Relaxed structures: GaAlN2

Biaxial strain was applied to GaAlN2 in the (001) plane. Positive strain is tensile. Indices refer to the conventional cell of the ordered crystal (Cm). On the hexagonal axes of the simpler crystal in which Al and Ga aren't told apart, (001) is of the type {10-11}. The atoms and the rest of the lattice relaxed, so that the only stress is the imposed one.

GaAlN2 (Cm), -0.8% biaxial strain in the (001) plane, relaxed in r2SCAN (VASP):
{"group": "Cm", "cell": {"a": 11.46, "b": 3.12, "c": 7.495, "beta": 104.83}, "sites": [["Al", "2a", 0.0555, 0, 0.6098], ["Al", "2a", 0.1107, 0, 0.2261], ["Al", "2a", 0.2752, 0.5, 0.5555], ["Ga", "2a", 0.2214, 0.5, 0.9446], ["Ga", "2a", 0.3886, 0, 0.2811], ["Ga", "2a", 0.4458, 0, 0.8882], ["N", "2a", 0.0182, 0.5, 0.1546], ["N", "2a", 0.0708, 0.5, 0.7541], ["N", "2a", 0.1804, 0, 0.4843], ["N", "2a", 0.2338, 0, 0.1008], ["N", "2a", 0.3461, 0.5, 0.8121], ["N", "2a", 0.4036, 0.5, 0.4389]]}

GaAlN2 (Cm), -0.8% biaxial strain in the (001) plane, relaxed in PBEsol (VASP):
{"group": "Cm", "cell": {"a": 11.458, "b": 3.122, "c": 7.496, "beta": 104.84}, "sites": [["Al", "2a", 0.0555, 0, 0.6102], ["Al", "2a", 0.1105, 0, 0.2258], ["Al", "2a", 0.2752, 0.5, 0.5556], ["Ga", "2a", 0.2217, 0.5, 0.9449], ["Ga", "2a", 0.3886, 0, 0.2807], ["Ga", "2a", 0.4457, 0, 0.8883], ["N", "2a", 0.0176, 0.5, 0.1539], ["N", "2a", 0.0709, 0.5, 0.7554], ["N", "2a", 0.1804, 0, 0.4843], ["N", "2a", 0.2341, 0, 0.1003], ["N", "2a", 0.3464, 0.5, 0.8128], ["N", "2a", 0.4035, 0.5, 0.4377]]}

GaAlN2 (Cm), -1.6% biaxial strain in the (001) plane, relaxed in r2SCAN (VASP):
{"group": "Cm", "cell": {"a": 11.368, "b": 3.095, "c": 7.532, "beta": 104.7}, "sites": [["Al", "2a", 0.0555, 0, 0.6099], ["Al", "2a", 0.1108, 0, 0.2265], ["Al", "2a", 0.2752, 0.5, 0.5559], ["Ga", "2a", 0.2216, 0.5, 0.9447], ["Ga", "2a", 0.3886, 0, 0.2814], ["Ga", "2a", 0.4461, 0, 0.8888], ["N", "2a", 0.0177, 0.5, 0.1537], ["N", "2a", 0.0712, 0.5, 0.7545], ["N", "2a", 0.1799, 0, 0.4832], ["N", "2a", 0.234, 0, 0.1011], ["N", "2a", 0.3458, 0.5, 0.811], ["N", "2a", 0.4037, 0.5, 0.4392]]}

GaAlN2 (Cm), -1.6% biaxial strain in the (001) plane, relaxed in PBEsol (VASP):
{"group": "Cm", "cell": {"a": 11.366, "b": 3.097, "c": 7.534, "beta": 104.7}, "sites": [["Al", "2a", 0.0554, 0, 0.6103], ["Al", "2a", 0.1106, 0, 0.2263], ["Al", "2a", 0.2753, 0.5, 0.5561], ["Ga", "2a", 0.2218, 0.5, 0.9451], ["Ga", "2a", 0.3885, 0, 0.2809], ["Ga", "2a", 0.4461, 0, 0.889], ["N", "2a", 0.0171, 0.5, 0.153], ["N", "2a", 0.0713, 0.5, 0.7558], ["N", "2a", 0.1799, 0, 0.4833], ["N", "2a", 0.2343, 0, 0.1005], ["N", "2a", 0.3461, 0.5, 0.8118], ["N", "2a", 0.4036, 0.5, 0.4379]]}

GaAlN2 (Cm), -2.4% biaxial strain in the (001) plane, relaxed in r2SCAN (VASP):
{"group": "Cm", "cell": {"a": 11.275, "b": 3.069, "c": 7.569, "beta": 104.56}, "sites": [["Al", "2a", 0.0555, 0, 0.61], ["Al", "2a", 0.1109, 0, 0.227], ["Al", "2a", 0.2753, 0.5, 0.5564], ["Ga", "2a", 0.2216, 0.5, 0.9448], ["Ga", "2a", 0.3884, 0, 0.2816], ["Ga", "2a", 0.4465, 0, 0.8895], ["N", "2a", 0.0172, 0.5, 0.1529], ["N", "2a", 0.0715, 0.5, 0.7549], ["N", "2a", 0.1795, 0, 0.4823], ["N", "2a", 0.2342, 0, 0.1012], ["N", "2a", 0.3454, 0.5, 0.81], ["N", "2a", 0.4039, 0.5, 0.4394]]}

GaAlN2 (Cm), -2.4% biaxial strain in the (001) plane, relaxed in PBEsol (VASP):
{"group": "Cm", "cell": {"a": 11.274, "b": 3.072, "c": 7.572, "beta": 104.57}, "sites": [["Al", "2a", 0.0554, 0, 0.6104], ["Al", "2a", 0.1108, 0, 0.2267], ["Al", "2a", 0.2754, 0.5, 0.5566], ["Ga", "2a", 0.2219, 0.5, 0.9452], ["Ga", "2a", 0.3884, 0, 0.2811], ["Ga", "2a", 0.4465, 0, 0.8897], ["N", "2a", 0.0166, 0.5, 0.1521], ["N", "2a", 0.0717, 0.5, 0.7562], ["N", "2a", 0.1793, 0, 0.4823], ["N", "2a", 0.2345, 0, 0.1007], ["N", "2a", 0.3458, 0.5, 0.8108], ["N", "2a", 0.4038, 0.5, 0.4382]]}

GaAlN2 (Cm), -2.4% biaxial strain in the (001) plane, other dimensions held, relaxed in r2SCAN (VASP):
{"group": "Cm", "cell": {"a": 11.275, "b": 3.069, "c": 7.446, "beta": 104.58}, "sites": [["Al", "2a", 0.0555, 0, 0.6099], ["Al", "2a", 0.1107, 0, 0.2266], ["Al", "2a", 0.2751, 0.5, 0.5559], ["Ga", "2a", 0.2215, 0.5, 0.9448], ["Ga", "2a", 0.3884, 0, 0.2813], ["Ga", "2a", 0.4461, 0, 0.8887], ["N", "2a", 0.0177, 0.5, 0.1536], ["N", "2a", 0.0713, 0.5, 0.7544], ["N", "2a", 0.18, 0, 0.4832], ["N", "2a", 0.234, 0, 0.1012], ["N", "2a", 0.3458, 0.5, 0.811], ["N", "2a", 0.4038, 0.5, 0.4393]]}

GaAlN2 (Cm), -2.4% biaxial strain in the (001) plane, other dimensions held, relaxed in PBEsol (VASP):
{"group": "Cm", "cell": {"a": 11.274, "b": 3.072, "c": 7.445, "beta": 104.64}, "sites": [["Al", "2a", 0.0554, 0, 0.6102], ["Al", "2a", 0.1105, 0, 0.2263], ["Al", "2a", 0.2751, 0.5, 0.5561], ["Ga", "2a", 0.2218, 0.5, 0.945], ["Ga", "2a", 0.3884, 0, 0.2809], ["Ga", "2a", 0.4461, 0, 0.8889], ["N", "2a", 0.0171, 0.5, 0.153], ["N", "2a", 0.0714, 0.5, 0.7556], ["N", "2a", 0.1799, 0, 0.4834], ["N", "2a", 0.2343, 0, 0.1006], ["N", "2a", 0.3463, 0.5, 0.8119], ["N", "2a", 0.4036, 0.5, 0.438]]}
